Relaxed structures: LaYSc2O6

Biaxial strain was applied to LaYSc2O6 in the (0001) plane. Positive strain is tensile. The atoms and the rest of the lattice relaxed, so that the only stress is the imposed one.

LaYSc2O6 (P-3m1), -0.5% biaxial strain in the (0001) plane, relaxed in r2SCAN (VASP):
{"group": "P-3m1", "cell": {"a": 3.647, "c": 12.383}, "sites": [["La", "1b", 0, 0, 0.5], ["O", "2c", 0, 0, 0.2408], ["O", "2d", "1/3", "2/3", 0.0778], ["O", "2d", "1/3", "2/3", 0.4087], ["Sc", "2d", "1/3", "2/3", 0.2421], ["Y", "1a", 0, 0, 0]]}

LaYSc2O6 (P-3m1), -0.5% biaxial strain in the (0001) plane, relaxed in PBE (GPAW):
{"group": "P-3m1", "cell": {"a": 3.654, "c": 12.446}, "sites": [["La", "1b", 0, 0, 0.5], ["O", "2c", 0, 0, 0.2402], ["O", "2d", "1/3", "2/3", 0.0777], ["O", "2d", "1/3", "2/3", 0.4081], ["Sc", "2d", "1/3", "2/3", 0.2417], ["Y", "1a", 0, 0, 0]]}

LaYSc2O6 (P-3m1), -1% biaxial strain in the (0001) plane, relaxed in r2SCAN (VASP):
{"group": "P-3m1", "cell": {"a": 3.628, "c": 12.446}, "sites": [["La", "1b", 0, 0, 0.5], ["O", "2c", 0, 0, 0.241], ["O", "2d", "1/3", "2/3", 0.0783], ["O", "2d", "1/3", "2/3", 0.4082], ["Sc", "2d", "1/3", "2/3", 0.2422], ["Y", "1a", 0, 0, 0]]}

LaYSc2O6 (P-3m1), -1% biaxial strain in the (0001) plane, relaxed in PBE (GPAW):
{"group": "P-3m1", "cell": {"a": 3.636, "c": 12.51}, "sites": [["La", "1b", 0, 0, 0.5], ["O", "2c", 0, 0, 0.2405], ["O", "2d", "1/3", "2/3", 0.0782], ["O", "2d", "1/3", "2/3", 0.4077], ["Sc", "2d", "1/3", "2/3", 0.2418], ["Y", "1a", 0, 0, 0]]}

LaYSc2O6 (P-3m1), -1.5% biaxial strain in the (0001) plane, relaxed in r2SCAN (VASP):
{"group": "P-3m1", "cell": {"a": 3.61, "c": 12.508}, "sites": [["La", "1b", 0, 0, 0.5], ["O", "2c", 0, 0, 0.2411], ["O", "2d", "1/3", "2/3", 0.0787], ["O", "2d", "1/3", "2/3", 0.4078], ["Sc", "2d", "1/3", "2/3", 0.2423], ["Y", "1a", 0, 0, 0]]}

LaYSc2O6 (P-3m1), -1.5% biaxial strain in the (0001) plane, relaxed in PBE (GPAW):
{"group": "P-3m1", "cell": {"a": 3.618, "c": 12.573}, "sites": [["La", "1b", 0, 0, 0.5], ["O", "2c", 0, 0, 0.2407], ["O", "2d", "1/3", "2/3", 0.0787], ["O", "2d", "1/3", "2/3", 0.4072], ["Sc", "2d", "1/3", "2/3", 0.2419], ["Y", "1a", 0, 0, 0]]}

LaYSc2O6 (P-3m1), -1.5% biaxial strain in the (0001) plane, other dimensions held, relaxed in r2SCAN (VASP):
{"group": "P-3m1", "cell": {"a": 3.61, "c": 12.32}, "sites": [["La", "1b", 0, 0, 0.5], ["O", "2c", 0, 0, 0.2409], ["O", "2d", "1/3", "2/3", 0.0779], ["O", "2d", "1/3", "2/3", 0.4084], ["Sc", "2d", "1/3", "2/3", 0.2421], ["Y", "1a", 0, 0, 0]]}

LaYSc2O6 (P-3m1), -1.5% biaxial strain in the (0001) plane, other dimensions held, relaxed in PBE (GPAW):
{"group": "P-3m1", "cell": {"a": 3.618, "c": 12.383}, "sites": [["La", "1b", 0, 0, 0.5], ["O", "2c", 0, 0, 0.2403], ["O", "2d", "1/3", "2/3", 0.0778], ["O", "2d", "1/3", "2/3", 0.4078], ["Sc", "2d", "1/3", "2/3", 0.2417], ["Y", "1a", 0, 0, 0]]}
